Relaxed structures: WRh2Co

The outermost plane of Co on both faces of a (100) film of WRh2Co was replaced by Cu, Mo or Ir. The film has 16 atoms in its cell. They relaxed, at the in-plane lattice that an earlier step gave it.

A (100) film of WRh2Co, about 8 Å thick ({0001} on the underlying hexagonal axes), spin-polarized, relaxed in PBEsol:
16
Lattice="5.3308 0.0001 0 -2.6639 4.6174 0 0 0 19.3767" pbc="T T F"
Rh 1.336 0.772 6.462
Rh 0.004 3.146 6.506
W 4.026 0.733 6.643
Co 2.692 3.166 6.595
Rh 0.051 1.592 8.619
Rh 2.695 1.627 8.634
W -1.343 3.892 8.563
Co 1.399 3.892 8.605
Rh 0.063 3.147 10.743
Rh 1.353 0.84 10.758
W 4.042 0.782 10.814
Co 2.672 3.156 10.771
W -1.377 3.854 12.734
Co 1.397 3.914 12.782
Rh 0.001 1.543 12.915
Rh 2.724 1.575 12.871

A (100) film of WRh2Co, about 8 Å thick ({0001} on the underlying hexagonal axes), with Cu for the outermost Co, relaxed in PBEsol:
16
Lattice="5.3308 0.0001 0 -2.6639 4.6174 0 0 0 19.4531" pbc="T T F"
Cu 2.695 3.048 6.437
Rh 1.276 0.741 6.493
Rh 0.018 3.177 6.551
W 4.035 0.701 6.712
W -1.332 3.914 8.627
Rh 0.071 1.615 8.661
Rh 2.722 1.657 8.67
Co 1.433 3.931 8.653
W 4.056 0.802 10.827
Rh 1.363 0.869 10.792
Rh 0.074 3.186 10.783
Co 2.689 3.206 10.801
W -1.409 3.846 12.741
Rh 2.743 1.603 12.902
Rh 0.004 1.476 12.961
Cu 1.293 3.858 13.016

A (100) film of WRh2Co, about 8 Å thick ({0001} on the underlying hexagonal axes), with Mo for the outermost Co, spin-polarized, relaxed in PBEsol:
16
Lattice="5.3308 0.0001 0 -2.6639 4.6174 0 0 0 19.4531" pbc="T T F"
Rh 1.306 0.788 6.452
Rh -0.041 3.123 6.485
Mo 2.617 3.116 6.489
W 4.007 0.794 6.635
Rh 0.049 1.609 8.628
W -1.333 3.916 8.586
Co 1.403 3.918 8.635
Rh 2.705 1.64 8.7
Rh 1.369 0.846 10.825
Rh 0.069 3.163 10.753
Co 2.693 3.174 10.818
W 4.059 0.802 10.867
W -1.314 3.868 12.818
Rh 0.03 1.525 13.001
Rh 2.726 1.525 12.968
Mo 1.391 3.823 12.964

A (100) film of WRh2Co, about 8 Å thick ({0001} on the underlying hexagonal axes), with Ir for the outermost Co, spin-polarized, relaxed in PBEsol:
16
Lattice="5.3308 0.0001 0 -2.6639 4.6174 0 0 0 19.4531" pbc="T T F"
Rh 1.348 0.789 6.479
Rh -0.001 3.146 6.509
Ir 2.694 3.155 6.545
W 4.006 0.767 6.642
Rh 0.048 1.591 8.643
W -1.328 3.897 8.614
Co 1.38 3.885 8.646
Rh 2.68 1.609 8.694
Rh 1.354 0.837 10.81
W 4.039 0.797 10.839
Rh 0.054 3.125 10.759
Co 2.676 3.137 10.807
W -1.337 3.854 12.811
Rh 2.725 1.571 12.944
Ir 1.386 3.91 12.908
Rh 0.01 1.561 12.974
